Relaxed structures: Sr4Mg4Ga3Sn

In Sr4Mg4Ga3Sn, every Ga atom was replaced by Ge, Sb or Pb. Each began in the structure of Sr4Mg4Ga3Sn, and the atoms and the lattice relaxed within its symmetry.

Sr4Mg4SnGe3 (Pm), relaxed in PBEsol (VASP):
{"group": "Pm", "cell": {"a": 7.858, "b": 4.652, "c": 8.565, "beta": 90.36}, "sites": [["Ge", "1a", 0.7207, 0, 0.1068], ["Ge", "1b", 0.2798, 0.5, 0.89], ["Ge", "1b", 0.7793, 0.5, 0.6123], ["Mg", "1a", 0.3582, 0, 0.0589], ["Mg", "1a", 0.8474, 0, 0.4367], ["Mg", "1b", 0.1416, 0.5, 0.5737], ["Mg", "1b", 0.6428, 0.5, 0.9349], ["Sn", "1a", 0.2225, 0, 0.3889], ["Sr", "1a", 0.4898, 0, 0.6895], ["Sr", "1a", 0.9852, 0, 0.8161], ["Sr", "1b", 0.0112, 0.5, 0.1788], ["Sr", "1b", 0.5214, 0.5, 0.3133]]}

Sr4Mg4SnSb3 (Pm), relaxed in PBEsol (VASP):
{"group": "Pm", "cell": {"a": 7.815, "b": 4.689, "c": 9.458, "beta": 90.27}, "sites": [["Mg", "1a", 0.1456, 0, 0.4449], ["Mg", "1a", 0.6467, 0, 0.0691], ["Mg", "1b", 0.3496, 0.5, 0.9253], ["Mg", "1b", 0.8598, 0.5, 0.566], ["Sb", "1a", 0.2736, 0, 0.108], ["Sb", "1a", 0.7722, 0, 0.3842], ["Sb", "1b", 0.724, 0.5, 0.8931], ["Sn", "1b", 0.2294, 0.5, 0.6118], ["Sr", "1a", 0.0213, 0, 0.8187], ["Sr", "1a", 0.5254, 0, 0.6768], ["Sr", "1b", 0.4741, 0.5, 0.3191], ["Sr", "1b", 0.9784, 0.5, 0.183]]}

Sr4Mg4SnPb3 (Pm), relaxed in PBEsol (VASP):
{"group": "Pm", "cell": {"a": 8.152, "b": 4.894, "c": 8.882, "beta": 90.13}, "sites": [["Mg", "1a", 0.15, 0, 0.4355], ["Mg", "1a", 0.6491, 0, 0.0668], ["Mg", "1b", 0.3498, 0.5, 0.9302], ["Mg", "1b", 0.8536, 0.5, 0.5674], ["Pb", "1a", 0.2756, 0, 0.1084], ["Pb", "1a", 0.7754, 0, 0.3921], ["Pb", "1b", 0.7245, 0.5, 0.8912], ["Sn", "1b", 0.2228, 0.5, 0.6083], ["Sr", "1a", 0.0122, 0, 0.8094], ["Sr", "1a", 0.5106, 0, 0.6893], ["Sr", "1b", 0.4877, 0.5, 0.3108], ["Sr", "1b", 0.9887, 0.5, 0.1907]]}

Sr4Mg4SnPb3 (Pm), held on the lattice of Sr4Mg4Ga3Sn, relaxed in r2SCAN (VASP):
{"group": "Pm", "cell": {"a": 8.042, "b": 4.787, "c": 8.689, "beta": 90.6}, "sites": [["Mg", "1a", 0.3508, 0, 0.0704], ["Mg", "1a", 0.8539, 0, 0.4313], ["Mg", "1b", 0.1489, 0.5, 0.5665], ["Mg", "1b", 0.6482, 0.5, 0.9321], ["Pb", "1a", 0.7235, 0, 0.1071], ["Pb", "1b", 0.2768, 0.5, 0.8931], ["Pb", "1b", 0.7764, 0.5, 0.6069], ["Sn", "1a", 0.222, 0, 0.393], ["Sr", "1a", 0.4896, 0, 0.6901], ["Sr", "1a", 0.9893, 0, 0.8102], ["Sr", "1b", 0.0114, 0.5, 0.1895], ["Sr", "1b", 0.5094, 0.5, 0.3099]]}

Sr4Mg4SnPb3 (Pm), held on the lattice of Sr4Mg4Ga3Sn, relaxed in PBEsol (VASP):
{"group": "Pm", "cell": {"a": 7.964, "b": 4.751, "c": 8.615, "beta": 90.41}, "sites": [["Mg", "1a", 0.3477, 0, 0.0714], ["Mg", "1a", 0.8515, 0, 0.4308], ["Mg", "1b", 0.152, 0.5, 0.5668], ["Mg", "1b", 0.6512, 0.5, 0.9313], ["Pb", "1a", 0.7242, 0, 0.1075], ["Pb", "1b", 0.2759, 0.5, 0.8928], ["Pb", "1b", 0.7755, 0.5, 0.607], ["Sn", "1a", 0.2227, 0, 0.3928], ["Sr", "1a", 0.4894, 0, 0.6907], ["Sr", "1a", 0.9896, 0, 0.8088], ["Sr", "1b", 0.0112, 0.5, 0.191], ["Sr", "1b", 0.509, 0.5, 0.3091]]}
